Relaxed structures: VMnNi14

One point defect at a time was put into VMnNi14: Mn-on-Ni antisite (site 2 of 5); V-on-Ni antisite (site 5 of 5); B interstitial. The perfect cell has 32 atoms. Its lattice was held, and the atoms relaxed.

VMnNi14 (P4/mmm), spin-polarized, relaxed in r2SCAN (doubtful):
{"group": "P4/mmm", "cell": {"a": 4.96, "c": 7.021}, "sites": [["Mn", "1c", 0.5, 0.5, 0], ["Ni", "1b", 0, 0, 0.5], ["Ni", "1d", 0.5, 0.5, 0.5], ["Ni", "2e", 0, 0.5, 0.5], ["Ni", "2f", 0, 0.5, 0], ["Ni", "8r", 0.2483, 0.2483, 0.2533], ["V", "1a", 0, 0, 0]]}

A neutral Mn-on-Ni antisite (site 2 of 5) in VMnNi14 (P4/mmm), 32-atom cell, spin-polarized, relaxed in r2SCAN (doubtful):
{"group": "I4/mmm", "cell": {"a": 7.015, "c": 14.042}, "sites": [["Mn", "2b", 0, 0, 0.5], ["Mn", "4e", 0, 0, 0.2512], ["Ni", "2a", 0, 0, 0], ["Ni", "4c", 0, 0.5, 0], ["Ni", "8f", 0.25, 0.25, 0.25], ["Ni", "8h", 0.2463, 0.2463, 0], ["Ni", "16n", 0, 0.2521, 0.1236], ["Ni", "16n", 0, 0.2542, 0.3755], ["V", "4d", 0, 0.5, 0.25]]}

A neutral Mn-on-Ni antisite (site 2 of 5) in VMnNi14 (P4/mmm), 32-atom cell, spin-polarized, relaxed in PBEsol:
{"group": "I4/mmm", "cell": {"a": 6.964, "c": 13.905}, "sites": [["Mn", "2b", 0, 0, 0.5], ["Mn", "4e", 0, 0, 0.2507], ["Ni", "2a", 0, 0, 0], ["Ni", "4c", 0, 0.5, 0], ["Ni", "8f", 0.25, 0.25, 0.25], ["Ni", "8h", 0.2483, 0.2483, 0], ["Ni", "16n", 0, 0.2506, 0.1253], ["Ni", "16n", 0, 0.2521, 0.3745], ["V", "4d", 0, 0.5, 0.25]]}

A neutral V-on-Ni antisite (site 5 of 5) in VMnNi14 (P4/mmm), 32-atom cell, spin-polarized, relaxed in r2SCAN (doubtful):
32
Lattice="-4.96 4.96 0 -4.96 -4.96 0 4.96 0 7.0212" pbc="T T T"
Mn -7.432 -2.472 0.009
Ni -2.497 0.015 0.001
Ni -4.945 2.463 0.001
Ni -6.188 -1.228 1.757
Ni -3.722 -1.229 1.77
Ni -1.231 -1.231 1.756
Ni -6.189 1.238 1.77
Ni -3.728 1.232 1.767
Ni -1.215 1.228 1.771
Ni -3.732 3.745 1.771
V -3.711 -3.711 1.91
Ni -2.481 -2.481 3.506
Ni -4.956 0.004 3.51
Ni -2.478 0.003 3.505
Ni 0.004 0.004 3.509
Ni -4.957 2.482 3.505
Ni -2.484 2.476 3.503
Ni -0.026 2.497 3.523
Ni -2.463 4.934 3.523
Ni -1.234 -3.717 5.242
Ni -3.717 -1.234 5.242
Ni 1.225 -1.242 5.242
Ni -3.729 1.231 5.248
Ni -1.242 1.225 5.242
Ni -1.233 -1.233 5.256
Ni 1.232 1.232 5.254
Ni -1.231 3.729 5.265
Ni 0.028 -2.504 7.016
Ni -2.504 0.028 7.016
V -0.017 -0.017 7.019
Mn -2.459 2.501 6.997
V -0.047 4.913 6.956

A neutral V-on-Ni antisite (site 5 of 5) in VMnNi14 (P4/mmm), 32-atom cell, spin-polarized, relaxed in PBEsol:
32
Lattice="-4.9244 4.9244 0 -4.9244 -4.9244 0 4.9244 0 6.9527" pbc="T T T"
Mn -7.382 -2.457 0.006
V -4.937 -0.012 0.001
Ni -6.152 -1.228 1.716
Ni -3.686 -1.23 1.735
Ni -1.225 -1.225 1.721
Ni -6.155 1.238 1.735
Ni -3.693 1.231 1.729
Ni -1.205 1.213 1.729
Ni -3.711 3.72 1.729
V -3.673 -3.673 1.899
Ni -2.458 -2.458 3.471
Ni -4.92 0.005 3.472
Ni -2.461 0.005 3.473
Ni 0.001 0.001 3.473
Ni -4.919 2.464 3.473
Ni -2.464 2.46 3.467
Ni -0.021 2.481 3.483
Ni -2.443 4.904 3.483
Ni -1.232 -3.684 5.213
Ni -3.684 -1.232 5.213
Ni -1.229 -1.229 5.237
Ni 1.219 -1.234 5.215
Ni -3.697 1.227 5.211
Ni -1.234 1.219 5.215
Ni 1.227 1.227 5.213
Ni -1.229 3.695 5.234
Ni 2.445 0.011 6.949
Ni 0.011 2.445 6.949
Mn -2.444 2.48 6.928
V -0.048 4.876 6.876
Ni 0.03 -2.498 6.951
Ni -2.498 0.03 6.951

A neutral B interstitial in VMnNi14 (P4/mmm), 32-atom cell, spin-polarized, relaxed in r2SCAN (doubtful):
{"group": "Imm2", "cell": {"a": 7.015, "b": 14.042, "c": 7.015}, "sites": [["B", "2a", 0, 0, 0.2489], ["Mn", "4d", 0, 0.2514, 0.5025], ["Ni", "2a", 0, 0, 0.5172], ["Ni", "2a", 0, 0, 0.9824], ["Ni", "2b", 0, 0.5, 0.0049], ["Ni", "2b", 0, 0.5, 0.4948], ["Ni", "4c", 0.2314, 0.5, 0.7498], ["Ni", "4c", 0.2461, 0.5, 0.2499], ["Ni", "4d", 0, 0.1265, 0.7501], ["Ni", "4d", 0, 0.1338, 0.2497], ["Ni", "4d", 0, 0.3743, 0.7514], ["Ni", "4d", 0, 0.3749, 0.2488], ["Ni", "8e", 0.2459, 0.3752, 0.0013], ["Ni", "8e", 0.2491, 0.2489, 0.7508], ["Ni", "8e", 0.2495, 0.1244, 0.999], ["V", "4d", 0, 0.2507, 0.9967]]}

A neutral B interstitial in VMnNi14 (P4/mmm), 32-atom cell, spin-polarized, relaxed in PBEsol:
{"group": "Imm2", "cell": {"a": 6.964, "b": 13.905, "c": 6.964}, "sites": [["B", "2a", 0, 0, 0.249], ["Mn", "4d", 0, 0.2512, 0.5025], ["Ni", "2a", 0, 0, 0.518], ["Ni", "2a", 0, 0, 0.981], ["Ni", "2b", 0, 0.5, 0.005], ["Ni", "2b", 0, 0.5, 0.4947], ["Ni", "4c", 0.2308, 0.5, 0.7501], ["Ni", "4c", 0.2455, 0.5, 0.2497], ["Ni", "4d", 0, 0.1277, 0.7497], ["Ni", "4d", 0, 0.1347, 0.251], ["Ni", "4d", 0, 0.3727, 0.7502], ["Ni", "4d", 0, 0.3736, 0.25], ["Ni", "8e", 0.2478, 0.3737, 0.001], ["Ni", "8e", 0.2488, 0.2489, 0.7504], ["Ni", "8e", 0.2496, 0.374, 0.4991], ["V", "4d", 0, 0.2512, 0.9969]]}
